Relaxed structures: Mo2SSe3

A uniaxial stress strained a sheet of Mo2SSe3 along a shortest lattice vector. Positive strain is tensile. The atoms and the rest of the lattice relaxed, so that the only stress is the imposed one.

A sheet of Mo2SSe3, relaxed in RPBE (VASP):
6
Lattice="3.3129 0 0 0 5.7344 0 0 0 16.399" pbc="T T F"
Se 0 1.855 6.5
S 1.656 4.718 6.678
Mo 1.656 0.877 8.187
Mo 0 3.784 8.191
Se 0 1.854 9.86
Se 1.656 4.718 9.9

A sheet of Mo2SSe3, relaxed in rev-vdW-DF2 (CP2K):
6
Lattice="3.2787 0 0 0 5.6746 0 0 0 16.399" pbc="T T F"
Se 0 1.835 6.488
S 1.639 4.669 6.671
Mo 1.639 0.869 8.187
Mo 0 3.744 8.191
Se 0 1.834 9.87
Se 1.639 4.669 9.909

A sheet of Mo2SSe3, +1% uniaxial strain along a shortest lattice vector, relaxed in PBE (GPAW):
6
Lattice="3.3161 0 0 0 5.6694 0 0 0 16.399" pbc="T T F"
Se 0 1.833 6.508
S 1.658 4.663 6.681
Mo 1.658 0.872 8.188
Mo 0 3.743 8.191
Se 0 1.832 9.855
Se 1.658 4.663 9.892

A sheet of Mo2SSe3, +1% uniaxial strain along a shortest lattice vector, relaxed in RPBE (VASP):
6
Lattice="3.3459 0 0 0 5.7204 0 0 0 16.399" pbc="T T F"
Se 0 1.849 6.504
S 1.673 4.705 6.682
Mo 1.673 0.878 8.187
Mo 0 3.777 8.191
Se 0 1.848 9.856
Se 1.673 4.705 9.896

A sheet of Mo2SSe3, +2% uniaxial strain along a shortest lattice vector, relaxed in PBE (GPAW):
6
Lattice="3.349 0 0 0 5.6554 0 0 0 16.399" pbc="T T F"
Se 0 1.826 6.513
S 1.674 4.65 6.685
Mo 1.674 0.872 8.188
Mo 0 3.736 8.191
Se 0 1.826 9.851
Se 1.674 4.65 9.888

A sheet of Mo2SSe3, +2% uniaxial strain along a shortest lattice vector, relaxed in RPBE (VASP):
6
Lattice="3.379 0 0 0 5.706 0 0 0 16.399" pbc="T T F"
Se 0 1.843 6.508
S 1.69 4.691 6.686
Mo 1.69 0.878 8.187
Mo 0 3.771 8.191
Se 0 1.842 9.852
Se 1.69 4.692 9.891

A sheet of Mo2SSe3, +4% uniaxial strain along a shortest lattice vector, relaxed in PBE (GPAW):
6
Lattice="3.4146 0 0 0 5.6255 0 0 0 16.399" pbc="T T F"
Se 0 1.814 6.521
S 1.707 4.622 6.694
Mo 1.707 0.874 8.189
Mo 0 3.723 8.191
Se 0 1.813 9.842
Se 1.707 4.622 9.88

A sheet of Mo2SSe3, +4% uniaxial strain along a shortest lattice vector, relaxed in RPBE (VASP):
6
Lattice="3.4453 0 0 0 5.6751 0 0 0 16.399" pbc="T T F"
Se 0 1.83 6.516
S 1.723 4.663 6.695
Mo 1.723 0.88 8.187
Mo 0 3.757 8.191
Se 0 1.829 9.843
Se 1.723 4.663 9.884

A sheet of Mo2SSe3, +4% uniaxial strain along a shortest lattice vector, relaxed in rev-vdW-DF2 (CP2K):
6
Lattice="3.4099 0 0 0 5.618 0 0 0 16.399" pbc="T T F"
Se 0 1.811 6.504
S 1.705 4.616 6.689
Mo 1.705 0.872 8.187
Mo 0 3.72 8.19
Se 0 1.811 9.852
Se 1.705 4.616 9.893

A sheet of Mo2SSe3, +4% uniaxial strain along a shortest lattice vector, other dimensions held, relaxed in PBE (GPAW):
6
Lattice="3.4146 0 0 0 5.6829 0 0 0 16.399" pbc="T T F"
Se 0 1.833 6.527
S 1.707 4.671 6.699
Mo 1.707 0.879 8.189
Mo 0 3.76 8.192
Se 0 1.833 9.836
Se 1.707 4.67 9.875

A sheet of Mo2SSe3, +4% uniaxial strain along a shortest lattice vector, other dimensions held, relaxed in RPBE (VASP):
6
Lattice="3.4453 0 0 0 5.7342 0 0 0 16.399" pbc="T T F"
Se 0 1.85 6.522
S 1.723 4.713 6.699
Mo 1.723 0.885 8.187
Mo 0 3.794 8.191
Se 0 1.85 9.837
Se 1.723 4.713 9.879
